Relaxed structures: Fe2Pd9Bi

In Fe2Pd9Bi, one Pd atom in 18 (site 4 of 4) was replaced by Co or Ag. All runs used one cell of 24 atoms, in which the atoms and the lattice relaxed.

Co substituting for Pd (site 4 of 4) in Fe2Pd9Bi (P4/mmm), 1 in 18, spin-polarized, relaxed in r2SCAN:
24
Lattice="3.9309 3.95 0 3.9309 -3.95 0 0 -3.95 -11.7673" pbc="T T T"
Pd 2.07 -5.925 -11.707
Pd 5.791 -5.925 -11.707
Pd 1.965 -3.95 -9.621
Pd 5.896 -3.95 -9.621
Pd 3.931 -1.975 -9.589
Co 3.931 -5.925 -9.515
Fe 3.931 -3.995 -7.783
Pd 1.905 -1.975 -7.786
Pd 5.957 -1.975 -7.786
Fe 3.931 0.045 -7.783
Pd 1.965 -3.95 -5.907
Pd 5.896 -3.95 -5.907
Pd 3.931 -1.975 -5.93
Pd 3.931 1.975 -5.868
Fe 3.931 -3.935 -4.034
Pd 1.974 -1.975 -4.014
Pd 5.888 -1.975 -4.014
Fe 3.931 -0.015 -4.034
Pd 3.931 -1.975 -2.152
Pd 1.965 0 -2.15
Pd 5.896 0 -2.15
Pd 3.931 1.975 -2.139
Bi 3.931 0.063 -0.004
Bi 3.931 3.887 -0.004

Co substituting for Pd (site 4 of 4) in Fe2Pd9Bi (P4/mmm), 1 in 18, spin-polarized, relaxed in PBEsol:
24
Lattice="3.9113 3.9036 0 3.9113 -3.9036 0 0 -3.9036 -11.639" pbc="T T T"
Pd 2.026 -5.855 -11.586
Pd 5.797 -5.855 -11.586
Bi 3.911 -3.87 -11.628
Bi 3.911 -0.033 -11.628
Pd 1.956 -3.904 -9.518
Pd 5.867 -3.904 -9.518
Pd 3.911 -1.952 -9.488
Co 3.911 -5.855 -9.401
Fe 3.911 -3.976 -7.719
Pd 1.907 -1.952 -7.705
Pd 5.915 -1.952 -7.705
Fe 3.911 0.072 -7.719
Pd 3.911 -1.952 -5.862
Pd 1.956 -3.904 -5.839
Pd 5.867 -3.904 -5.839
Pd 3.911 1.952 -5.806
Fe 3.911 -3.885 -3.992
Pd 1.962 -1.952 -3.97
Pd 5.86 -1.952 -3.97
Fe 3.911 -0.019 -3.992
Pd 3.911 -1.952 -2.124
Pd 1.956 0 -2.12
Pd 5.867 0 -2.12
Pd 3.911 1.952 -2.111

Ag substituting for Pd (site 4 of 4) in Fe2Pd9Bi (P4/mmm), 1 in 18, spin-polarized, relaxed in r2SCAN:
24
Lattice="3.9164 3.9921 0 3.9164 -3.9921 0 0 -3.9921 -11.8863" pbc="T T T"
Pd 3.916 -1.996 -9.791
Pd 1.958 -3.992 -9.7
Pd 5.875 -3.992 -9.7
Ag 3.916 -5.988 -9.627
Fe 3.916 -3.903 -7.761
Pd 2.048 -1.996 -7.821
Pd 5.785 -1.996 -7.821
Fe 3.916 -0.089 -7.761
Pd 3.916 -5.988 -6.051
Pd 1.958 0 -5.937
Pd 5.875 0 -5.937
Pd 3.916 -1.996 -5.828
Fe 3.916 -4.016 -4.068
Pd 1.864 -1.996 -4.054
Pd 5.969 -1.996 -4.054
Fe 3.916 0.024 -4.068
Pd 3.916 -1.996 -2.278
Pd 1.958 0 -2.192
Pd 5.875 0 -2.192
Pd 3.916 1.996 -2.113
Pd 2.103 -1.996 -0.008
Pd 5.73 -1.996 -0.008
Bi 3.916 0.104 -0.047
Bi 3.916 3.889 -0.047

Ag substituting for Pd (site 4 of 4) in Fe2Pd9Bi (P4/mmm), 1 in 18, spin-polarized, relaxed in PBEsol:
24
Lattice="3.8943 3.9433 0 3.8943 -3.9433 0 0 -3.9433 -11.7771" pbc="T T T"
Pd 3.894 -1.972 -9.668
Ag 3.894 -5.915 -9.565
Pd 1.947 -3.943 -9.619
Pd 5.841 -3.943 -9.619
Fe 3.894 -3.871 -7.702
Pd 2.002 -1.972 -7.749
Pd 5.787 -1.972 -7.749
Fe 3.894 -0.072 -7.702
Pd 3.894 -5.915 -5.949
Pd 1.947 0 -5.882
Pd 5.841 0 -5.882
Pd 3.894 -1.972 -5.82
Fe 3.894 -3.96 -4.027
Pd 1.895 -1.972 -4.015
Pd 5.893 -1.972 -4.015
Fe 3.894 0.016 -4.027
Pd 3.894 -1.972 -2.218
Pd 1.947 0 -2.167
Pd 5.841 0 -2.167
Pd 3.894 1.972 -2.127
Pd 2.063 -1.972 -0.008
Pd 5.726 -1.972 -0.008
Bi 3.894 0.092 -0.041
Bi 3.894 3.851 -0.041
